Relaxed structures: InGa2AlP4

A uniaxial stress strained InGa2AlP4 along [001]. Positive strain is tensile. The atoms and the rest of the lattice relaxed, so that the only stress is the imposed one.

InGa2AlP4 (P-4m2), +1.5% uniaxial strain along [001], relaxed in PBEsol (VASP):
{"group": "P-4m2", "cell": {"a": 3.903, "c": 11.312}, "sites": [["Al", "1a", 0, 0, 0], ["Ga", "2f", 0.5, 0.5, 0.2409], ["In", "1d", 0, 0, 0.5], ["P", "2g", 0, 0.5, 0.3595], ["P", "2g", 0, 0.5, 0.8795]]}

InGa2AlP4 (P-4m2), +3% uniaxial strain along [001], relaxed in PBEsol (VASP):
{"group": "P-4m2", "cell": {"a": 3.885, "c": 11.479}, "sites": [["Al", "1a", 0, 0, 0], ["Ga", "2f", 0.5, 0.5, 0.241], ["In", "1d", 0, 0, 0.5], ["P", "2g", 0, 0.5, 0.3596], ["P", "2g", 0, 0.5, 0.8793]]}

InGa2AlP4 (P-4m2), +4.5% uniaxial strain along [001], relaxed in PBEsol (VASP):
{"group": "P-4m2", "cell": {"a": 3.868, "c": 11.646}, "sites": [["Al", "1a", 0, 0, 0], ["Ga", "2f", 0.5, 0.5, 0.2412], ["In", "1d", 0, 0, 0.5], ["P", "2g", 0, 0.5, 0.3597], ["P", "2g", 0, 0.5, 0.8792]]}

InGa2AlP4 (P-4m2), +4.5% uniaxial strain along [001], other dimensions held, relaxed in PBEsol (VASP):
{"group": "P-4m2", "cell": {"a": 3.923, "c": 11.646}, "sites": [["Al", "1a", 0, 0, 0], ["Ga", "2f", 0.5, 0.5, 0.2411], ["In", "1d", 0, 0, 0.5], ["P", "2g", 0, 0.5, 0.3598], ["P", "2g", 0, 0.5, 0.8794]]}
